Relaxed structures: BaSr7Ti8O24

In BaSr7Ti8O24, one Sr atom in 7 (site 3 of 3) was replaced by Na, Y or La. All runs used one cell of 40 atoms, in which the atoms and the lattice relaxed.

Na substituting for Sr (site 3 of 3) in BaSr7Ti8O24 (Pm-3m), 1 in 7, relaxed in r2SCAN (VASP) (doubtful: a reported test of magnetic order or of stability may not show what is said of it):
{"group": "Pm-3m", "cell": {"a": 7.837}, "sites": [["Ba", "1b", 0.5, 0.5, 0.5], ["Na", "1a", 0, 0, 0], ["O", "12i", 0, 0.2514, 0.2514], ["O", "12j", 0.2471, 0.2471, 0.5], ["Sr", "3c", 0, 0.5, 0.5], ["Sr", "3d", 0, 0, 0.5], ["Ti", "8g", 0.2471, 0.2471, 0.2471]]}

Na substituting for Sr (site 3 of 3) in BaSr7Ti8O24 (Pm-3m), 1 in 7, relaxed in PBEsol (Quantum ESPRESSO) (doubtful: a reported test of magnetic order or of stability may not show what is said of it):
{"group": "Pm-3m", "cell": {"a": 7.8}, "sites": [["Ba", "1b", 0.5, 0.5, 0.5], ["Na", "1a", 0, 0, 0], ["O", "12i", 0, 0.2517, 0.2517], ["O", "12j", 0.247, 0.247, 0.5], ["Sr", "3c", 0, 0.5, 0.5], ["Sr", "3d", 0, 0, 0.5], ["Ti", "8g", 0.2472, 0.2472, 0.2472]]}

Y substituting for Sr (site 3 of 3) in BaSr7Ti8O24 (Pm-3m), 1 in 7, relaxed in r2SCAN (VASP) (doubtful: a reported test of magnetic order or of stability may not show what is said of it):
{"group": "Pm-3m", "cell": {"a": 7.834}, "sites": [["Ba", "1b", 0.5, 0.5, 0.5], ["O", "12i", 0, 0.2418, 0.2418], ["O", "12j", 0.2451, 0.2451, 0.5], ["Sr", "3c", 0, 0.5, 0.5], ["Sr", "3d", 0, 0, 0.5], ["Ti", "8g", 0.2483, 0.2483, 0.2483], ["Y", "1a", 0, 0, 0]]}

Y substituting for Sr (site 3 of 3) in BaSr7Ti8O24 (Pm-3m), 1 in 7, relaxed in PBEsol (Quantum ESPRESSO) (doubtful: a reported test of magnetic order or of stability may not show what is said of it):
{"group": "Pm-3m", "cell": {"a": 7.793}, "sites": [["Ba", "1b", 0.5, 0.5, 0.5], ["O", "12i", 0, 0.2418, 0.2418], ["O", "12j", 0.2448, 0.2448, 0.5], ["Sr", "3c", 0, 0.5, 0.5], ["Sr", "3d", 0, 0, 0.5], ["Ti", "8g", 0.2482, 0.2482, 0.2482], ["Y", "1a", 0, 0, 0]]}

La substituting for Sr (site 3 of 3) in BaSr7Ti8O24 (Pm-3m), 1 in 7, relaxed in r2SCAN (VASP) (doubtful: a reported test of magnetic order or of stability may not show what is said of it):
{"group": "Pm-3m", "cell": {"a": 7.854}, "sites": [["Ba", "1b", 0.5, 0.5, 0.5], ["La", "1a", 0, 0, 0], ["O", "12i", 0, 0.2448, 0.2448], ["O", "12j", 0.2461, 0.2461, 0.5], ["Sr", "3c", 0, 0.5, 0.5], ["Sr", "3d", 0, 0, 0.5], ["Ti", "8g", 0.2494, 0.2494, 0.2494]]}

La substituting for Sr (site 3 of 3) in BaSr7Ti8O24 (Pm-3m), 1 in 7, relaxed in PBEsol (Quantum ESPRESSO) (doubtful: a reported test of magnetic order or of stability may not show what is said of it):
{"group": "Pm-3m", "cell": {"a": 7.811}, "sites": [["Ba", "1b", 0.5, 0.5, 0.5], ["La", "1a", 0, 0, 0], ["O", "12i", 0, 0.2447, 0.2447], ["O", "12j", 0.2458, 0.2458, 0.5], ["Sr", "3c", 0, 0.5, 0.5], ["Sr", "3d", 0, 0, 0.5], ["Ti", "8g", 0.2493, 0.2493, 0.2493]]}
